Eu2Y2Rh9Ge5 (R-3m)

The starting structure is that of Y4Rh9Si5 (R-3m), with the Y on one of its sites replaced by Eu, and Si replaced by Ge.

Method
VASP relaxed the atoms and the lattice in PBE+U, with PBE PAW potentials (Ge_d, Y_sv, Rh_pv, Eu), a 520 eV cutoff, Gaussian smearing of 0.1 eV, U = 6 eV on Eu f and 6×6×6 k-points along the computed cell's own vectors. The spins are collinear and spin–orbit coupling is left out, so no moment has an orbital part. An atom's moment is the part within a sphere round it, so the atoms' moments needn't add up to the cell's. In a test, a search of spin orders like the one below ended with antiparallel spins for three in four known antiferromagnets, and with parallel ones for seven in eight ferromagnets.

Computing times, on virtual CPUs of a shared server
Method | k-points | Work | Runs | Total CPU time
PBE+U (VASP) | 6×6×6 | 1 cell of 18 atoms, relaxed | 3 | 26 h
A total includes any relaxation, mostly from another method's geometry, and further runs for band edges, spin states, other properties or references, whose cells and meshes can differ.

The PBE+U formation energy is against the pure elements, each relaxed by the same method, and has no fitted corrections. In a test on known compounds, such values lay typically 0.05 eV per atom from measured enthalpies, and over 0.18 in one case of ten. It doesn't show whether the crystal is stable against other compounds.

Structure
The crystal is trigonal, R-3m (No. 166, hexagonal axes), with a = 5.655 Å, c = 34.594 Å. These and the sites are of the conventional cell, and the computed one has 18 atoms.

Element | Site | Position | Spin moment in PBE+U (μB)
Ge | 6c | 0, 0, 0.2777 | 0.00
Ge | 3b | 0, 0, 1/2 | 0.00
Ge | 6c | 0, 0, 0.3892 | 0.00
Y | 6c | 0, 0, 0.1473 | 0.01
Rh | 18h | 0.5018, 0.0037, 0.1108 | −0.02
Rh | 9e | 0, 1/2, 0 | −0.05
Eu | 6c | 0, 0, 0.0500 | 6.71

Results
Property | Method and value
Net spin moment of the 18-atom cell | PBE+U gives 13.93 μB
Formation energy | PBE+U gives −0.794 eV/atom
Volume | PBE+U gives 17.74 Å³ per atom

In PBE+U the state given has parallel spins, and no gap or one of under 0.1 eV. Its spins started with sizes of 7 μB on Eu. The crystal was first relaxed from a start with parallel spins, and one other pattern of signs was then tried at that geometry. The first state is the one given. The other had antiparallel spins that cancel, and lay 5 meV per atom of Eu above it. So small a difference leaves the true order open. The relaxation kept the symmetry of the atoms and their starting spins. Any distortions of under 0.02 Å were then averaged out.